Relaxed structures: InAl2P2As

Biaxial strain was applied to InAl2P2As in the (10-10) plane. Positive strain is tensile. Indices refer to the conventional cell of the ordered crystal (P3m1). The atoms and the rest of the lattice relaxed, so that the only stress is the imposed one.

InAl2P2As (P3m1), relaxed in r2SCAN (VASP):
{"group": "P3m1", "cell": {"a": 4.007, "c": 9.887}, "sites": [["Al", "1a", 0, 0, 0.3462], ["Al", "1c", "2/3", "1/3", 0.66], ["As", "1a", 0, 0, 0.0999], ["In", "1b", "1/3", "2/3", 0.9911], ["P", "1b", "1/3", "2/3", 0.733], ["P", "1c", "2/3", "1/3", 0.4198]]}

InAl2P2As (P3m1), +1.5% biaxial strain in the (10-10) plane, relaxed in r2SCAN (VASP):
{"group": "Cm", "cell": {"a": 6.873, "b": 4.067, "c": 10.036, "beta": 90.46}, "sites": [["Al", "2a", 0.1664, 0.5, 0.3406], ["Al", "2a", 0.3327, 0, 0.6545], ["As", "2a", 0.3341, 0, 0.8999], ["In", "2a", 0.4982, 0.5, 0.0091], ["P", "2a", 0.0011, 0, 0.2662], ["P", "2a", 0.1675, 0.5, 0.5796]]}

InAl2P2As (P3m1), +1.5% biaxial strain in the (10-10) plane, relaxed in PBEsol (VASP):
{"group": "Cm", "cell": {"a": 6.861, "b": 4.064, "c": 10.013, "beta": 90.49}, "sites": [["Al", "2a", 0.1664, 0.5, 0.3401], ["Al", "2a", 0.3326, 0, 0.6542], ["As", "2a", 0.3341, 0, 0.9004], ["In", "2a", 0.4981, 0.5, 0.0097], ["P", "2a", 0.0013, 0, 0.2659], ["P", "2a", 0.1675, 0.5, 0.5796]]}

InAl2P2As (P3m1), +3% biaxial strain in the (10-10) plane, relaxed in r2SCAN (VASP):
{"group": "Cm", "cell": {"a": 6.81, "b": 4.128, "c": 10.184, "beta": 90.88}, "sites": [["Al", "2a", 0.1678, 0.5, 0.3449], ["Al", "2a", 0.334, 0, 0.6588], ["As", "2a", 0.165, 0.5, 0.1003], ["In", "2a", 0.0033, 0, 0.9908], ["P", "2a", 0.3318, 0, 0.4209], ["P", "2a", 0.4981, 0.5, 0.7343]]}

InAl2P2As (P3m1), +3% biaxial strain in the (10-10) plane, relaxed in PBEsol (VASP):
{"group": "Cm", "cell": {"a": 6.792, "b": 4.124, "c": 10.161, "beta": 90.98}, "sites": [["Al", "2a", 0.1659, 0.5, 0.3407], ["Al", "2a", 0.3319, 0, 0.655], ["As", "2a", 0.3351, 0, 0.9003], ["In", "2a", 0.4966, 0.5, 0.0098], ["P", "2a", 0.0022, 0, 0.2652], ["P", "2a", 0.1683, 0.5, 0.579]]}

InAl2P2As (P3m1), +4.5% biaxial strain in the (10-10) plane, relaxed in r2SCAN (VASP):
{"group": "Cm", "cell": {"a": 6.751, "b": 4.188, "c": 10.333, "beta": 91.27}, "sites": [["Al", "2a", 0.1656, 0.5, 0.3416], ["Al", "2a", 0.3318, 0, 0.6556], ["As", "2a", 0.336, 0, 0.8996], ["In", "2a", 0.4952, 0.5, 0.0092], ["P", "2a", 0.0026, 0, 0.2652], ["P", "2a", 0.1688, 0.5, 0.5787]]}

InAl2P2As (P3m1), +4.5% biaxial strain in the (10-10) plane, relaxed in PBEsol (VASP):
{"group": "Cm", "cell": {"a": 6.728, "b": 4.184, "c": 10.31, "beta": 91.37}, "sites": [["Al", "2a", 0.1689, 0.5, 0.3445], ["Al", "2a", 0.3347, 0, 0.6588], ["As", "2a", 0.1636, 0.5, 0.0998], ["In", "2a", 0.0047, 0, 0.9901], ["P", "2a", 0.3311, 0, 0.4215], ["P", "2a", 0.497, 0.5, 0.7353]]}

InAl2P2As (P3m1), +4.5% biaxial strain in the (10-10) plane, other dimensions held, relaxed in r2SCAN (VASP):
{"group": "Cm", "cell": {"a": 6.941, "b": 4.188, "c": 10.332, "beta": 90.0}, "sites": [["Al", "2a", 0.1664, 0.5, 0.6588], ["Al", "2a", 0.332, 0, 0.3446], ["As", "2a", 0.3354, 0, 0.0994], ["In", "2a", 0.4966, 0.5, 0.9919], ["P", "2a", 0.0019, 0, 0.7345], ["P", "2a", 0.1676, 0.5, 0.4209]]}

InAl2P2As (P3m1), +4.5% biaxial strain in the (10-10) plane, other dimensions held, relaxed in PBEsol (VASP):
{"group": "Cm", "cell": {"a": 6.934, "b": 4.184, "c": 10.309, "beta": 90.0}, "sites": [["Al", "2a", 0.1661, 0.5, 0.6593], ["Al", "2a", 0.3316, 0, 0.3448], ["As", "2a", 0.3357, 0, 0.0987], ["In", "2a", 0.4968, 0.5, 0.9913], ["P", "2a", 0.0021, 0, 0.7349], ["P", "2a", 0.1676, 0.5, 0.4209]]}
